Relaxed structures: MgZn4

One point defect at a time was put into MgZn4: Mg vacancy; Zn-on-Mg antisite; Zn vacancy. The perfect cell has 30 atoms. Its lattice was held, and the atoms relaxed.

MgZn4 (C2/m), relaxed in r2SCAN:
{"group": "C2/m", "cell": {"a": 8.736, "b": 4.047, "c": 6.177, "beta": 135.0}, "sites": [["Mg", "2a", 0, 0, 0], ["Zn", "4i", 0.0849, 0.5, 0.7818], ["Zn", "4i", 0.1965, 0, 0.6137]]}

MgZn4 (C2/m), relaxed in r2SCAN+D3(BJ)-ATM:
{"group": "C2/m", "cell": {"a": 8.685, "b": 4.024, "c": 6.141, "beta": 135.0}, "sites": [["Mg", "2a", 0, 0, 0], ["Zn", "4i", 0.0853, 0.5, 0.7823], ["Zn", "4i", 0.1967, 0, 0.6133]]}

A neutral Mg vacancy in MgZn4 (C2/m), 30-atom cell, relaxed in r2SCAN:
{"group": "C2/m", "cell": {"a": 8.736, "b": 12.142, "c": 8.736, "beta": 90.0}, "sites": [["Mg", "2d", 0, 0.5, 0.5], ["Mg", "4g", 0, 0.3326, 0], ["Mg", "4h", 0, 0.1673, 0.5], ["Zn", "4i", 0.1009, 0, 0.2988], ["Zn", "4i", 0.1122, 0.5, 0.8069], ["Zn", "4i", 0.1942, 0, 0.6106], ["Zn", "4i", 0.1998, 0.5, 0.1021], ["Zn", "8j", 0.1052, 0.1598, 0.813], ["Zn", "8j", 0.1161, 0.3338, 0.307], ["Zn", "8j", 0.1871, 0.1595, 0.1042], ["Zn", "8j", 0.1926, 0.3342, 0.6162]]}

A neutral Mg vacancy in MgZn4 (C2/m), 30-atom cell, relaxed in PBEsol:
{"group": "C2/m", "cell": {"a": 8.715, "b": 12.086, "c": 8.715, "beta": 90.0}, "sites": [["Mg", "2d", 0, 0.5, 0.5], ["Mg", "4g", 0, 0.3326, 0], ["Mg", "4h", 0, 0.1672, 0.5], ["Zn", "4i", 0.0997, 0, 0.297], ["Zn", "4i", 0.1099, 0.5, 0.8057], ["Zn", "4i", 0.1952, 0, 0.6085], ["Zn", "4i", 0.2017, 0.5, 0.1008], ["Zn", "8j", 0.1046, 0.1592, 0.813], ["Zn", "8j", 0.1159, 0.3336, 0.3065], ["Zn", "8j", 0.187, 0.1589, 0.1032], ["Zn", "8j", 0.1926, 0.334, 0.6166]]}

A neutral Mg vacancy in MgZn4 (C2/m), 30-atom cell, relaxed in r2SCAN+D3(BJ)-ATM:
{"group": "C2/m", "cell": {"a": 8.685, "b": 12.071, "c": 8.685, "beta": 90.0}, "sites": [["Mg", "2d", 0, 0.5, 0.5], ["Mg", "4g", 0, 0.3328, 0], ["Mg", "4h", 0, 0.1671, 0.5], ["Zn", "4i", 0.1004, 0, 0.298], ["Zn", "4i", 0.1115, 0.5, 0.8065], ["Zn", "4i", 0.1945, 0, 0.6095], ["Zn", "4i", 0.2006, 0.5, 0.1019], ["Zn", "8j", 0.1049, 0.16, 0.8129], ["Zn", "8j", 0.1153, 0.3338, 0.3066], ["Zn", "8j", 0.1875, 0.1598, 0.1042], ["Zn", "8j", 0.1929, 0.3341, 0.615]]}

A neutral Zn-on-Mg antisite in MgZn4 (C2/m), 30-atom cell, relaxed in r2SCAN:
{"group": "C2/m", "cell": {"a": 8.736, "b": 12.142, "c": 8.736, "beta": 90.0}, "sites": [["Mg", "2d", 0, 0.5, 0.5], ["Mg", "4g", 0, 0.3359, 0], ["Mg", "4h", 0, 0.1678, 0.5], ["Zn", "2a", 0, 0, 0], ["Zn", "4i", 0.1029, 0.5, 0.8035], ["Zn", "4i", 0.1031, 0, 0.2975], ["Zn", "4i", 0.1948, 0, 0.6035], ["Zn", "4i", 0.2056, 0.5, 0.0993], ["Zn", "8j", 0.1038, 0.1624, 0.8095], ["Zn", "8j", 0.1176, 0.3344, 0.3066], ["Zn", "8j", 0.192, 0.3351, 0.6158], ["Zn", "8j", 0.1931, 0.1645, 0.1042]]}

A neutral Zn-on-Mg antisite in MgZn4 (C2/m), 30-atom cell, relaxed in PBEsol:
{"group": "C2/m", "cell": {"a": 8.715, "b": 12.086, "c": 8.715, "beta": 90.0}, "sites": [["Mg", "2d", 0, 0.5, 0.5], ["Mg", "4g", 0, 0.3356, 0], ["Mg", "4h", 0, 0.1676, 0.5], ["Zn", "2a", 0, 0, 0], ["Zn", "4i", 0.1029, 0.5, 0.8032], ["Zn", "4i", 0.103, 0, 0.2975], ["Zn", "4i", 0.1951, 0, 0.6038], ["Zn", "4i", 0.2055, 0.5, 0.0993], ["Zn", "8j", 0.1038, 0.1624, 0.8092], ["Zn", "8j", 0.1164, 0.3342, 0.3057], ["Zn", "8j", 0.1927, 0.3348, 0.615], ["Zn", "8j", 0.1931, 0.1643, 0.104]]}

A neutral Zn-on-Mg antisite in MgZn4 (C2/m), 30-atom cell, relaxed in r2SCAN+D3(BJ)-ATM:
{"group": "C2/m", "cell": {"a": 8.685, "b": 12.071, "c": 8.685, "beta": 90.0}, "sites": [["Mg", "2d", 0, 0.5, 0.5], ["Mg", "4g", 0, 0.3359, 0], ["Mg", "4h", 0, 0.1677, 0.5], ["Zn", "2a", 0, 0, 0], ["Zn", "4i", 0.1025, 0.5, 0.8035], ["Zn", "4i", 0.1035, 0, 0.2977], ["Zn", "4i", 0.1948, 0, 0.6035], ["Zn", "4i", 0.2054, 0.5, 0.0995], ["Zn", "8j", 0.1035, 0.1627, 0.8092], ["Zn", "8j", 0.1168, 0.3342, 0.3062], ["Zn", "8j", 0.1922, 0.335, 0.615], ["Zn", "8j", 0.1934, 0.1647, 0.1041]]}

A neutral Zn vacancy in MgZn4 (C2/m), 30-atom cell, relaxed in r2SCAN:
29
Lattice="-3.0887 3.0887 -6.0712 3.0887 -3.0887 -6.0712 -6.1774 -6.1774 0" pbc="T T T"
Mg -3.099 -3.248 -10.269
Zn -5.692 -4.342 -10.128
Zn -0.536 -1.862 -10.066
Zn -7.417 -3.569 -8.222
Zn -4.925 -2.668 -8.154
Zn -3.53 -4.973 -8.111
Zn -1.224 -3.626 -8.075
Zn 1.217 -2.582 -8.1
Zn -2.575 -1.237 -8.148
Mg -6.149 -6.101 -7.982
Zn -4.227 -6.779 -6.071
Zn -1.911 -5.561 -6.071
Zn 0.59 -4.343 -6.071
Zn -6.031 -3.81 -6.071
Mg -9.124 -3.106 -6.071
Mg -3.194 -3.08 -6.071
Zn -0.518 -1.908 -6.071
Zn -4.186 -0.472 -6.071
Zn -1.862 0.508 -6.071
Mg -6.149 -6.101 -4.16
Zn -1.224 -3.626 -4.068
Zn -3.53 -4.973 -4.031
Zn -4.925 -2.668 -3.989
Zn 1.217 -2.582 -4.042
Zn -2.575 -1.237 -3.994
Zn -7.417 -3.569 -3.921
Zn -0.536 -1.862 -2.076
Zn -5.692 -4.342 -2.015
Mg -3.099 -3.248 -1.874

A neutral Zn vacancy in MgZn4 (C2/m), 30-atom cell, relaxed in PBEsol:
29
Lattice="-3.0813 3.0813 -6.043 3.0813 -3.0813 -6.043 -6.1625 -6.1625 0" pbc="T T T"
Mg -3.094 -3.267 -10.245
Zn -5.683 -4.326 -10.08
Zn -0.537 -1.86 -10.017
Zn -7.406 -3.552 -8.19
Zn -3.534 -4.954 -8.065
Zn -4.899 -2.656 -8.131
Zn 1.216 -2.57 -8.057
Zn -2.55 -1.248 -8.12
Zn -1.216 -3.636 -8.043
Mg -6.139 -6.071 -7.936
Zn -4.23 -6.77 -6.043
Zn -1.91 -5.546 -6.043
Zn 0.602 -4.33 -6.043
Zn -6.024 -3.758 -6.043
Mg -9.09 -3.09 -6.043
Mg -3.179 -3.075 -6.043
Zn -0.527 -1.904 -6.043
Zn -4.172 -0.49 -6.043
Zn -1.865 0.51 -6.043
Mg -6.139 -6.071 -4.15
Zn -3.534 -4.954 -4.021
Zn -1.216 -3.636 -4.043
Zn -4.899 -2.656 -3.955
Zn 1.216 -2.57 -4.029
Zn -2.55 -1.248 -3.966
Zn -7.406 -3.552 -3.896
Zn -0.537 -1.86 -2.069
Zn -5.683 -4.326 -2.006
Mg -3.094 -3.267 -1.841

A neutral Zn vacancy in MgZn4 (C2/m), 30-atom cell, relaxed in r2SCAN+D3(BJ)-ATM:
29
Lattice="-3.0706 3.0706 -6.0355 3.0706 -3.0706 -6.0355 -6.1413 -6.1413 0" pbc="T T T"
Mg -3.088 -3.219 -10.203
Zn -5.658 -4.303 -10.064
Zn -0.53 -1.853 -10.026
Zn -7.362 -3.544 -8.157
Zn -3.535 -4.933 -8.064
Zn -4.892 -2.619 -8.091
Zn -2.551 -1.234 -8.1
Mg -6.127 -6.08 -7.957
Zn -1.218 -3.612 -8.033
Zn 1.208 -2.564 -8.049
Zn -4.227 -6.713 -6.035
Zn -1.904 -5.545 -6.035
Zn 0.595 -4.324 -6.035
Zn -5.938 -3.863 -6.035
Mg -9.064 -3.066 -6.035
Mg -3.15 -3.067 -6.035
Zn -0.511 -1.897 -6.035
Zn -4.183 -0.509 -6.035
Zn -1.858 0.505 -6.035
Mg -6.127 -6.08 -4.114
Zn -3.535 -4.933 -4.007
Zn -1.218 -3.612 -4.038
Zn -4.892 -2.619 -3.98
Zn 1.208 -2.564 -4.022
Zn -2.551 -1.234 -3.971
Zn -7.362 -3.544 -3.914
Zn -5.658 -4.303 -2.007
Zn -0.53 -1.853 -2.045
Mg -3.088 -3.219 -1.868
